Relaxed structures: GeSiO4

Biaxial strain was applied to GeSiO4 in the (001) plane. Positive strain is tensile. Indices refer to the conventional cell of the ordered crystal (C2). The atoms and the rest of the lattice relaxed, so that the only stress is the imposed one.

GeSiO4 (C2), +0.8% biaxial strain in the (001) plane, relaxed in PBEsol (VASP):
{"group": "C2", "cell": {"a": 5.025, "b": 8.985, "c": 8.44, "beta": 91.35}, "sites": [["Ge", "4c", 0.097, 0.3352, 0.6941], ["O", "2a", 0, 0.6576, 0], ["O", "2b", 0, 0.3694, 0.5], ["O", "4c", 0.1537, 0.7003, 0.3005], ["O", "4c", 0.1706, 0.2873, 0.1891], ["O", "4c", 0.2249, 0.5022, 0.7687], ["Si", "4c", 0.0971, 0.6614, 0.8194]]}

GeSiO4 (C2), +1.6% biaxial strain in the (001) plane, relaxed in PBEsol (VASP):
{"group": "C2", "cell": {"a": 5.065, "b": 9.056, "c": 8.429, "beta": 91.34}, "sites": [["Ge", "4c", 0.0955, 0.335, 0.6946], ["O", "2a", 0, 0.6594, 0], ["O", "2b", 0, 0.3685, 0.5], ["O", "4c", 0.1532, 0.7033, 0.3002], ["O", "4c", 0.1699, 0.284, 0.1901], ["O", "4c", 0.2165, 0.5021, 0.769], ["Si", "4c", 0.0953, 0.6617, 0.8189]]}

GeSiO4 (C2), +2.4% biaxial strain in the (001) plane, relaxed in PBEsol (VASP):
{"group": "C2", "cell": {"a": 5.105, "b": 9.127, "c": 8.408, "beta": 91.31}, "sites": [["Ge", "4c", 0.0954, 0.3347, 0.6951], ["O", "2a", 0, 0.6612, 0], ["O", "2b", 0, 0.3674, 0.5], ["O", "4c", 0.1501, 0.707, 0.3005], ["O", "4c", 0.1667, 0.2801, 0.1903], ["O", "4c", 0.2089, 0.5019, 0.7694], ["Si", "4c", 0.0949, 0.662, 0.8184]]}

GeSiO4 (C2), +2.4% biaxial strain in the (001) plane, other dimensions held, relaxed in PBEsol (VASP):
{"group": "C2", "cell": {"a": 5.105, "b": 9.127, "c": 8.449, "beta": 91.37}, "sites": [["Ge", "4c", 0.0918, 0.3349, 0.6949], ["O", "2a", 0, 0.6613, 0], ["O", "2b", 0, 0.3673, 0.5], ["O", "4c", 0.1554, 0.7062, 0.2987], ["O", "4c", 0.1716, 0.2808, 0.192], ["O", "4c", 0.2054, 0.5019, 0.7694], ["Si", "4c", 0.0916, 0.662, 0.8186]]}
